Crystal record: Na2CoMnO4 (I-4m2)

This crystal was built from Li2CoMnO4 (I-4m2) by replacing Li by Na.

The geometry is from PBEsol (VASP, 520 eV cutoff) under symmetry constraints. Values from the machine-learned potential PET-OMat-S follow a separate relaxation.

Computing times, on virtual CPUs of a shared server
Method | k-points | One run
PBEsol (VASP) | 12×12×12 | 4.7 min on 8 CPUs
PET-OMat-S | n/a | under 1 s on 1 CPU
One run is the wall time to compute the 8-atom cell from scratch, at fixed geometry with those k-points, plus any analysis of its bands, orbitals and charges, which differs between methods.

A machine-learned potential finds that this structure, once disturbed, distorts and gains at least 60 meV per atom. The density of states is a broadened average over interpolated bands, and can be 20% or more from the value at the Fermi level itself. The orbitals' densities at the program's own Fermi level add up to more than the PBEsol density of states. Two such values in three are over 10% too low, and some by half. PBEsol often misses the gap of magnetic compounds like this one. The formation energy's elemental references include antiferromagnetic fcc Mn. The spins were started parallel, and another order may lie lower.

The crystal is tetragonal, I-4m2 (No. 119), with a = 4.244 Å, c = 8.583 Å. Its sites are Na 2d (1/2, 0, 1/4), 2b (0, 0, 1/2); O 4f (0, 1/2, 0.031), 4e (0, 0, 0.216); Mn 2a (0, 0, 0); Co 2c (0, 1/2, 1/4).

At 0 K, PET-OMat-S finds it unstable, with imaginary vibration at the zone centre (down to 92i cm⁻¹).

Formation energy (eV/atom): PBEsol gives −1.366
Spin moment per atom (μB): PBEsol gives 0.51
Volume per atom (Å³): PBEsol gives 9.66, PET-OMat-S gives 10.90
Density of states at E_F (states/eV per atom): PBEsol gives 0.40

It has no band gap in PBEsol, and the states at the Fermi level are mainly Co d. Local-orbital PW91 in the program SIESTA disagrees on the density of states at E_F, giving 0.86 states/eV per atom.